Relaxed structures: ZnS

Hydrostatic pressure was applied to ZnS. The atoms and the lattice relaxed at each pressure.

ZnS (P63mc), at 2 GPa, relaxed in PBEsol (VASP):
{"group": "P6_3mc", "cell": {"a": 3.758, "c": 24.576}, "sites": [["S", "2a", 0, 0, 0.0937], ["S", "2b", "1/3", "2/3", 0.2186], ["S", "2b", "1/3", "2/3", 0.4688], ["S", "2b", "1/3", "2/3", 0.8439], ["Zn", "2a", 0, 0, 0.0001], ["Zn", "2b", "1/3", "2/3", 0.1249], ["Zn", "2b", "1/3", "2/3", 0.3752], ["Zn", "2b", "1/3", "2/3", 0.75]]}

ZnS (P63mc), at 4 GPa, relaxed in PBEsol (VASP):
{"group": "P6_3mc", "cell": {"a": 3.73, "c": 24.4}, "sites": [["S", "2a", 0, 0, 0.0937], ["S", "2b", "1/3", "2/3", 0.2186], ["S", "2b", "1/3", "2/3", 0.4688], ["S", "2b", "1/3", "2/3", 0.8439], ["Zn", "2a", 0, 0, 0.0001], ["Zn", "2b", "1/3", "2/3", 0.1249], ["Zn", "2b", "1/3", "2/3", 0.3752], ["Zn", "2b", "1/3", "2/3", 0.75]]}

ZnS (P63mc), at 6 GPa, relaxed in PBEsol (VASP):
{"group": "P6_3mc", "cell": {"a": 3.705, "c": 24.248}, "sites": [["S", "2a", 0, 0, 0.0937], ["S", "2b", "1/3", "2/3", 0.2186], ["S", "2b", "1/3", "2/3", 0.4688], ["S", "2b", "1/3", "2/3", 0.8438], ["Zn", "2a", 0, 0, 0.0001], ["Zn", "2b", "1/3", "2/3", 0.125], ["Zn", "2b", "1/3", "2/3", 0.3752], ["Zn", "2b", "1/3", "2/3", 0.7501]]}

ZnS (P63mc), at 8 GPa, relaxed in PBEsol (VASP):
{"group": "P6_3mc", "cell": {"a": 3.682, "c": 24.103}, "sites": [["S", "2a", 0, 0, 0.0937], ["S", "2b", "1/3", "2/3", 0.2185], ["S", "2b", "1/3", "2/3", 0.4688], ["S", "2b", "1/3", "2/3", 0.8438], ["Zn", "2a", 0, 0, 0.0001], ["Zn", "2b", "1/3", "2/3", 0.125], ["Zn", "2b", "1/3", "2/3", 0.3753], ["Zn", "2b", "1/3", "2/3", 0.7501]]}
